Li2CdZnAs2 (R3m)

This crystal was derived from Li2CdZnP2 (R3m) by replacing P by As.

Structure relaxed by r2SCAN in the program VASP. Also run on that structure: the hybrid HSE06 (VASP).

Computing times, on virtual CPUs of a shared Intel Xeon server
Method | k-points | One run
r2SCAN (VASP) | 6×6×6 | not given
rSCAN (GPAW) | 6×6×6 | 5.5 min on 2 CPUs
M06-SX (VASP) | 4×4×4 | not given
HSE06 (VASP) | 4×4×4 | not given
RPA@r2SCAN (VASP) | n/a | not given
One run is the wall time to compute the 6-atom cell from scratch, at fixed geometry with those k-points, plus any analysis of its bands, orbitals and charges, which differs between methods. Semilocal runs correct the energies, forces and stresses of HSE06 (VASP) for a coarse k-mesh, and a single run's time leaves them out. The RPA's time for a cell covers about twenty starts of its program, on the primitive cell and several k-meshes, which count as one run.

For the thermal conductivity, force constants were fitted to randomly displaced supercells, with k-meshes of their own, for the phonons' Boltzmann equation with three-phonon, four-phonon and isotope scattering. The crystal is perfect, ordered and at its 0 K volume, and conduction and scattering by electrons are left out. With r2SCAN or PBEsol, half of about 90 measured crystals came within a fifth and nine in ten within a factor of 2, not counting the softest and most anharmonic, for which no value is given. Where no program gave Born charges under r2SCAN, PBEsol's were used, which in eleven tests changed a value by up to 4%. A random alloy can conduct several times less than an ordered one, and tens of times less if its masses differ widely. A learned potential lacks long-range dipole forces, and is typically 10 to 25% from DFT. The HSE06 k-mesh is coarse, which can put its gap about 0.05 eV off.

The crystal is trigonal (R3m). Its primitive cell in JSON:
{"lattice_angstrom": [[2.1552, 3.733, 0.0], [-2.1552, 3.733, 0.0], [0.0, -2.4886, 7.0528]], "species": ["Li", "Li", "As", "As", "Zn", "Cd"], "fractional": [[0.0013, 0.0013, 0.0038], [0.5018, 0.5018, 0.5054], [0.6235, 0.6235, 0.8704], [0.1323, 0.1323, 0.397], [0.2523, 0.2523, 0.757], [0.7516, 0.7516, 0.2548]]}

At 0 K, PBEsol in the program VASP finds no imaginary vibration at the zone centre. The RPA's numerical error is about 5 meV per atom in a crystal with a clear gap and 15 in one without, or at times three times that, so it doesn't resolve smaller differences. In RPA@r2SCAN (VASP), at the r2SCAN geometry, this crystal's formation energy from the elements is −0.577 eV/atom.

Band gap (eV): r2SCAN gives 0.69, HSE06 gives 1.02
Formation energy (eV/atom): r2SCAN gives −0.608
Volume per atom (Å³): r2SCAN gives 18.91
Mean lattice thermal conductivity at 300 K (W/(m K)): r2SCAN gives 3.57

In r2SCAN the gap is direct; the valence edge is mainly As p; the conduction edge is mainly As s and Zn s. rVV10 in the program Quantum ESPRESSO disagrees on the band gap, giving 0.00 eV. All-electron WC in the program FLEUR disagrees on the band gap, giving 0.09 eV. TM in the program VASP has no result, as its relaxation didn't settle in 14 steps.